Monoclinic RuAg2SOF4 from first principles

This crystal was built from RuAg2O2F4 (C2/m) by replacing 50% of the O by S in an ordered pattern.

VASP relaxed the cell in rev-vdW-DF2, with PBE PAW potentials (O, F, S, Ru_pv, Ag), a 520 eV cutoff, Gaussian smearing of 0.1 eV. That geometry also served for the hybrid HSE06 (VASP). A copy was also relaxed with r2SCAN+rVV10 (VASP).

Computing times, on virtual CPUs of a shared Intel Xeon server
Method | k-points | One run
rev-vdW-DF2 (VASP) | 7×7×7 | not given
r2SCAN+rVV10 (VASP) | 7×7×7 | not given
SCAN+rVV10 (VASP) | 7×7×7 | not given
PBE0 (VASP) | 4×4×4 | not given
HSE06 (VASP) | 6×6×6 | not given
PBEsol+DMFT (w2dynamics) | 8×8×8 | 12 min on 8 CPUs
One run is the wall time to compute the 9-atom cell from scratch, at fixed geometry with those k-points, plus any analysis of its bands, orbitals and charges, which differs between methods. HSE06 (VASP) takes its exact exchange from every second k-point along each axis. DMFT's k-points and times are for primitive cells, which can have fewer atoms, and one run covers its bands and all the iterations of its loop.

An atom moved by 0.9 Å as the cell relaxed, so its bonds may not be those that it was built with. A machine-learned potential finds that this structure, once disturbed, distorts and gains at least 25 meV per atom. The formation energy's elemental references include the S8 molecule.

Property | Method and value
Band gap (eV) | rev-vdW-DF2 gives 0.18, HSE06 gives 0.80, r2SCAN+rVV10 gives 0.35
Formation energy (eV/atom) | rev-vdW-DF2 gives −1.049, r2SCAN+rVV10 gives −1.151
Volume per atom (Å³) | rev-vdW-DF2 gives 14.73, r2SCAN+rVV10 gives 14.21

The rev-vdW-DF2 gap is so narrow that the bands may be crossed or inverted. PBE0 typically makes a semiconductor's gap 0.5 eV too wide. The hybrid PBE0 in the program VASP disagrees on the band gap, giving 1.40 eV. Local-orbital LDA in the program SIESTA disagrees on the volume per atom, giving 12.92 Å³. Dynamical mean-field theory (PBEsol+DMFT in w2dynamics; U = 4.8 eV and J = 0.62 eV on Ru d; a static U of 12 eV on F p and 8 eV on O p and 3 eV on S p) describes the paramagnet at 600 K. Such results depend on U and J, and a gap is typically 0.6 eV off. The paramagnet is an insulator, whose states are 35% Ru d just below the gap and 30% just above. It has a gap of about 0.5 eV and no large unscreened d moment.

data_RuAg2SOF4
_symmetry_space_group_name_H-M 'Cm'
_symmetry_Int_Tables_number 8
_cell_length_a 9.926
_cell_length_b 5.431
_cell_length_c 6.003
_cell_angle_alpha 90
_cell_angle_beta 124.97
_cell_angle_gamma 90
loop_
_atom_site_label
_atom_site_fract_x
_atom_site_fract_y
_atom_site_fract_z
S1 0.2569 0 0.1345
O1 0.8055 0 0.9484
F1 0.0686 0.2447 0.2905
F2 0.4165 0.2554 0.6944
Ru1 0.9975 0 0.9867
Ag1 0.2002 0 0.6942
Ag2 0.7697 0 0.2663